Relaxed structures: Cd7Sn

Shear strain was applied to Cd7Sn between [001] and [100]. The strain is the decrease of the right angle between them, in hundredths of a radian. Only the atoms relaxed in the strained cells.

Cd7Sn (P4/mmm), relaxed in PBEsol (VASP):
{"group": "P4/mmm", "cell": {"a": 4.425, "c": 8.891}, "sites": [["Cd", "1a", 0, 0, 0], ["Cd", "1c", 0.5, 0.5, 0], ["Cd", "1d", 0.5, 0.5, 0.5], ["Cd", "4i", 0, 0.5, 0.2404], ["Sn", "1b", 0, 0, 0.5]]}

Cd7Sn (P4/mmm), relaxed in LDA (SIESTA):
{"group": "P4/mmm", "cell": {"a": 4.347, "c": 8.73}, "sites": [["Cd", "1a", 0, 0, 0], ["Cd", "1c", 0.5, 0.5, 0], ["Cd", "1d", 0.5, 0.5, 0.5], ["Cd", "4i", 0, 0.5, 0.2384], ["Sn", "1b", 0, 0, 0.5]]}

Cd7Sn (P4/mmm), +1.5% shear strain between [001] and [100], relaxed in r2SCAN (VASP):
{"group": "P2/m", "cell": {"a": 4.471, "b": 4.471, "c": 8.997, "beta": 90.86}, "sites": [["Cd", "1a", 0, 0, 0], ["Cd", "1e", 0.5, 0.5, 0], ["Cd", "1h", 0.5, 0.5, 0.5], ["Cd", "2m", 0.4972, 0, 0.7599], ["Cd", "2n", 0.0047, 0.5, 0.2402], ["Sn", "1c", 0, 0, 0.5]]}

Cd7Sn (P4/mmm), +1.5% shear strain between [001] and [100], relaxed in PBEsol (VASP):
{"group": "P2/m", "cell": {"a": 4.426, "b": 4.426, "c": 8.888, "beta": 90.86}, "sites": [["Cd", "1a", 0, 0, 0], ["Cd", "1e", 0.5, 0.5, 0], ["Cd", "1h", 0.5, 0.5, 0.5], ["Cd", "2m", 0.4977, 0, 0.7598], ["Cd", "2n", 0.004, 0.5, 0.2402], ["Sn", "1c", 0, 0, 0.5]]}

Cd7Sn (P4/mmm), +1.5% shear strain between [001] and [100], relaxed in LDA (SIESTA):
{"group": "P2/m", "cell": {"a": 4.346, "b": 4.346, "c": 8.732, "beta": 90.86}, "sites": [["Cd", "1a", 0, 0, 0], ["Cd", "1e", 0.5, 0.5, 0], ["Cd", "1h", 0.5, 0.5, 0.5], ["Cd", "2m", 0.4968, 0, 0.7615], ["Cd", "2n", 0.0051, 0.5, 0.2383], ["Sn", "1c", 0, 0, 0.5]]}

Cd7Sn (P4/mmm), +3% shear strain between [001] and [100], relaxed in r2SCAN (VASP):
{"group": "P2/m", "cell": {"a": 4.471, "b": 4.471, "c": 8.998, "beta": 91.72}, "sites": [["Cd", "1a", 0, 0, 0], ["Cd", "1e", 0.5, 0.5, 0], ["Cd", "1h", 0.5, 0.5, 0.5], ["Cd", "2m", 0.4944, 0, 0.7603], ["Cd", "2n", 0.009, 0.5, 0.2398], ["Sn", "1c", 0, 0, 0.5]]}

Cd7Sn (P4/mmm), +3% shear strain between [001] and [100], relaxed in PBEsol (VASP):
{"group": "P2/m", "cell": {"a": 4.426, "b": 4.426, "c": 8.889, "beta": 91.72}, "sites": [["Cd", "1a", 0, 0, 0], ["Cd", "1e", 0.5, 0.5, 0], ["Cd", "1h", 0.5, 0.5, 0.5], ["Cd", "2m", 0.4952, 0, 0.7602], ["Cd", "2n", 0.0081, 0.5, 0.2399], ["Sn", "1c", 0, 0, 0.5]]}

Cd7Sn (P4/mmm), +3% shear strain between [001] and [100], relaxed in LDA (SIESTA):
{"group": "P2/m", "cell": {"a": 4.346, "b": 4.346, "c": 8.733, "beta": 91.72}, "sites": [["Cd", "1a", 0, 0, 0], ["Cd", "1e", 0.5, 0.5, 0], ["Cd", "1h", 0.5, 0.5, 0.5], ["Cd", "2m", 0.4945, 0, 0.7618], ["Cd", "2n", 0.0084, 0.5, 0.2382], ["Sn", "1c", 0, 0, 0.5]]}

Cd7Sn (P4/mmm), +4.5% shear strain between [001] and [100], relaxed in r2SCAN (VASP):
{"group": "P2/m", "cell": {"a": 4.472, "b": 4.471, "c": 8.999, "beta": 92.58}, "sites": [["Cd", "1a", 0, 0, 0], ["Cd", "1e", 0.5, 0.5, 0], ["Cd", "1h", 0.5, 0.5, 0.5], ["Cd", "2m", 0.4919, 0, 0.7607], ["Cd", "2n", 0.0131, 0.5, 0.2394], ["Sn", "1c", 0, 0, 0.5]]}

Cd7Sn (P4/mmm), +4.5% shear strain between [001] and [100], relaxed in PBEsol (VASP):
{"group": "P2/m", "cell": {"a": 4.427, "b": 4.426, "c": 8.89, "beta": 92.58}, "sites": [["Cd", "1a", 0, 0, 0], ["Cd", "1e", 0.5, 0.5, 0], ["Cd", "1h", 0.5, 0.5, 0.5], ["Cd", "2m", 0.4929, 0, 0.7605], ["Cd", "2n", 0.0119, 0.5, 0.2394], ["Sn", "1c", 0, 0, 0.5]]}

Cd7Sn (P4/mmm), +4.5% shear strain between [001] and [100], relaxed in LDA (SIESTA):
{"group": "P2/m", "cell": {"a": 4.347, "b": 4.346, "c": 8.734, "beta": 92.58}, "sites": [["Cd", "1a", 0, 0, 0], ["Cd", "1e", 0.5, 0.5, 0], ["Cd", "1h", 0.5, 0.5, 0.5], ["Cd", "2m", 0.4927, 0, 0.7621], ["Cd", "2n", 0.0118, 0.5, 0.238], ["Sn", "1c", 0, 0, 0.5]]}
